BeSnPSb (Cc)

This crystal was modelled from BeSnPAs (Cc) by replacing As by Sb.

Structure relaxed by r2SCAN in our DFT code. Relaxed separately: the hybrid HSE06 (our DFT code) and PBEsol (our DFT code).

Computing times, on virtual CPUs of a shared AMD EPYC server
Method | k-points | One run
r2SCAN (our DFT code) | 7×7×6 | 3 min on 1 CPU
PBEsol (our DFT code) | 7×7×6 | 1.8 min on 1 CPU
SCAN (VASP) | 7×7×6 | not given
PBE0 (VASP) | 3×3×3 | not given
HSE06 (our DFT code) | 7×7×6 | 96 s on 6 CPUs
One run is the wall time to compute the 8-atom cell from scratch, at fixed geometry with those k-points, plus any analysis of its bands, orbitals and charges, which differs between methods. Semilocal runs correct the energies, forces and stresses of PBE0 (VASP) for a coarse k-mesh, and a single run's time leaves them out.

Spin-orbit coupling is left out of the properties listed below, though the crystal holds Sb. The formation energy's elemental references include orthorhombic P.

The crystal is monoclinic (Cc). Its primitive cell in extended XYZ format, in Å:
8
Lattice="4.0685 -4.065 0.012 4.0685 4.065 0.012 -4.0202 0 5.7099" pbc="T T T"
Be 3.968 -3.249 0.014
Be 1.958 3.249 2.869
P 0.291 3.253 4.3
P 2.301 -3.253 1.445
Sb 1.878 1.233 1.427
Sb -0.132 -1.233 4.282
Sn 2.277 -1.132 2.867
Sn 0.267 1.132 5.722

Be has 2 P at 2.19 to 2.20 and 2 Sb at 2.47 to 2.48 Å; Sn has 2 P at 2.55 and 2 Sb at 2.80 Å.

At 0 K, PBEsol finds no imaginary vibration at the zone centre.

Band gap (eV): r2SCAN gives 0.32, HSE06 gives 0.65, PBEsol gives 0.00
Formation energy (eV/atom): r2SCAN gives −0.136, HSE06 gives −0.141, PBEsol gives −0.078
Volume per atom (Å³): r2SCAN gives 23.66, HSE06 gives 23.41, PBEsol gives 23.16
Bulk modulus (GPa): r2SCAN gives 64, HSE06 gives 65, PBEsol gives 63
Harmonic-mean electron mass (m_e): r2SCAN gives 0.300
Harmonic-mean hole mass (m_e): r2SCAN gives 0.15

In r2SCAN the valence edge is mainly Sb p and P p; the conduction edge is mainly Sb p, Sn s and P p. PBE0 typically makes a semiconductor's gap 0.5 eV too wide. The hybrid PBE0 in the program VASP disagrees on the band gap, giving 1.28 eV. VdW-DF2 in the program VASP disagrees on the volume per atom, giving 25.81 Å³.